Crystal record: CuAg (P-6m2)

CuAg was modelled from PdAg (P-6m2) by replacing Pd by Cu.

We optimised the atoms and lattice with plane-wave r2SCAN in our DFT code, keeping the symmetry. For comparison we relaxed it with the hybrid HSE06 (our DFT code) and PBEsol (our DFT code).

Computing times, on virtual CPUs of a shared Intel Xeon server
Method | k-points | One run
r2SCAN (our DFT code) | 16×16×8 | 86 s on 1 CPU
PBEsol (our DFT code) | 16×16×8 | 38 s on 1 CPU
MS2 (GPAW) | 16×16×8 | not given
HSE06 (our DFT code) | 13×13×7 | 77 s on 2 CPUs
RPA@r2SCAN (VASP) | n/a | not given
One run is the wall time to compute the 2-atom cell from scratch, at fixed geometry with those k-points, plus any analysis of its bands, orbitals and charges, which differs between methods. The RPA's time for a cell covers about twenty starts of its program, on the primitive cell and several k-meshes, which count as one run.

The plasma energy is the unscreened one, from the bands' slopes on the Fermi surface, which was sampled on a fine grid of its own, and not on the k-mesh. It is not the plasmon's energy, which is shifted by transitions between bands. Among metals that have been measured, Drude fits to optical data mostly come within 10% of such values for simple and noble metals. They are up to about 40% lower for transition metals and their compounds, and lower still for strongly correlated ones. The mean over directions is a root mean square. The resistivity is only the part that phonons cause in a perfect, ordered crystal, by the Boltzmann equation with harmonic phonons and no thermal expansion. In tests, half of 74 compounds measured 1.1 to 2 times r2SCAN's value, or 1.2 to 2.1 times PBEsol's, in part from their defects. A quarter measured more, carbides often several times as much, and a few about a third less than was computed. The mean over directions is the inverse of the mean conductivity, and is near a polycrystal's value. HSE06 tends to make a metal's bands too wide and its moments too large, so a GGA is often nearer to measurement.

Hexagonal, P-6m2 (No. 187), with a = 2.773 Å, c = 4.381 Å
Cu 1e (2/3, 1/3, 0)
Ag 1b (0, 0, 1/2)

At 0 K, r2SCAN finds no imaginary vibration in a supercell of 150 atoms. In r2SCAN it is unstable against its elements. The RPA's numerical error is about 5 meV per atom in a crystal with a clear gap and 15 in one without, or at times three times that, so it doesn't resolve smaller differences. In RPA@r2SCAN (VASP), at the r2SCAN geometry, this crystal's formation energy from the elements is 0.099 eV/atom.

Method | Formation energy (eV/atom) | Volume per atom (Å³) | Resistivity from phonons at 300 K (mean over directions), in μΩ cm | Drude plasma energy (mean over directions), in eV
r2SCAN | 0.156 | 14.58 | 3.94 | 8.76
HSE06 | 0.108 | 15.11 | n/a | n/a
PBEsol | 0.138 | 14.22 | 3.34 | 8.56

It has no band gap in r2SCAN. It has none in HSE06 either.